Relaxed structures: SnGe3Si2N8

A uniaxial stress strained SnGe3Si2N8 along [100]. Positive strain is tensile. Indices refer to the conventional cell of the ordered crystal (Pm). On the hexagonal axes of the simpler crystal in which Si and Sn aren't told apart, [100] is of the type <11-20>. The atoms and the rest of the lattice relaxed, so that the only stress is the imposed one.

SnGe3Si2N8 (Pm), +0.8% uniaxial strain along [100], relaxed in PBEsol (VASP):
{"group": "Pm", "cell": {"a": 8.048, "b": 3.074, "c": 8.087, "beta": 119.82}, "sites": [["Ge", "1b", 0.1844, 0.5, 0.7804], ["Ge", "1b", 0.2348, 0.5, 0.4036], ["Ge", "1b", 0.5908, 0.5, 0.837], ["N", "1a", 0.0464, 0, 0.7198], ["N", "1a", 0.3044, 0, 0.3198], ["N", "1a", 0.6595, 0, 0.3046], ["N", "1a", 0.6816, 0, 0.9805], ["N", "1b", 0.332, 0.5, 0.6673], ["N", "1b", 0.3431, 0.5, 0.0435], ["N", "1b", 0.664, 0.5, 0.6605], ["N", "1b", 0.9624, 0.5, 0.2977], ["Si", "1a", 0.4097, 0, 0.1716], ["Si", "1a", 0.8265, 0, 0.2276], ["Sn", "1a", 0.7606, 0, 0.5862]]}

SnGe3Si2N8 (Pm), +1.6% uniaxial strain along [100], relaxed in PBEsol (VASP):
{"group": "Pm", "cell": {"a": 8.035, "b": 3.071, "c": 8.07, "beta": 119.17}, "sites": [["Ge", "1b", 0.1842, 0.5, 0.7838], ["Ge", "1b", 0.2352, 0.5, 0.4045], ["Ge", "1b", 0.5891, 0.5, 0.8355], ["N", "1a", 0.0461, 0, 0.7263], ["N", "1a", 0.3047, 0, 0.3203], ["N", "1a", 0.6605, 0, 0.304], ["N", "1a", 0.6822, 0, 0.9788], ["N", "1b", 0.3308, 0.5, 0.668], ["N", "1b", 0.3459, 0.5, 0.0448], ["N", "1b", 0.6587, 0.5, 0.6548], ["N", "1b", 0.9627, 0.5, 0.2961], ["Si", "1a", 0.4119, 0, 0.1729], ["Si", "1a", 0.8268, 0, 0.225], ["Sn", "1a", 0.7611, 0, 0.5851]]}

SnGe3Si2N8 (Pm), +2.4% uniaxial strain along [100], relaxed in PBEsol (VASP):
{"group": "Pm", "cell": {"a": 8.023, "b": 3.068, "c": 8.057, "beta": 118.53}, "sites": [["Ge", "1b", 0.184, 0.5, 0.7868], ["Ge", "1b", 0.2355, 0.5, 0.4055], ["Ge", "1b", 0.5878, 0.5, 0.8341], ["N", "1a", 0.0457, 0, 0.7315], ["N", "1a", 0.3052, 0, 0.3211], ["N", "1a", 0.6611, 0, 0.3034], ["N", "1a", 0.6825, 0, 0.9772], ["N", "1b", 0.3299, 0.5, 0.6687], ["N", "1b", 0.3481, 0.5, 0.0458], ["N", "1b", 0.6551, 0.5, 0.6507], ["N", "1b", 0.9629, 0.5, 0.2945], ["Si", "1a", 0.4136, 0, 0.174], ["Si", "1a", 0.827, 0, 0.2226], ["Sn", "1a", 0.7617, 0, 0.5841]]}

SnGe3Si2N8 (Pm), +2.4% uniaxial strain along [100], other dimensions held, relaxed in PBEsol (VASP):
{"group": "Pm", "cell": {"a": 8.108, "b": 3.077, "c": 8.158, "beta": 119.31}, "sites": [["Ge", "1b", 0.1864, 0.5, 0.7831], ["Ge", "1b", 0.2331, 0.5, 0.4043], ["Ge", "1b", 0.5901, 0.5, 0.8345], ["N", "1a", 0.0478, 0, 0.7215], ["N", "1a", 0.3047, 0, 0.3216], ["N", "1a", 0.6587, 0, 0.3042], ["N", "1a", 0.6788, 0, 0.979], ["N", "1b", 0.3325, 0.5, 0.6677], ["N", "1b", 0.3431, 0.5, 0.0448], ["N", "1b", 0.6675, 0.5, 0.6616], ["N", "1b", 0.9603, 0.5, 0.2951], ["Si", "1a", 0.4102, 0, 0.1733], ["Si", "1a", 0.8237, 0, 0.2241], ["Sn", "1a", 0.763, 0, 0.5851]]}
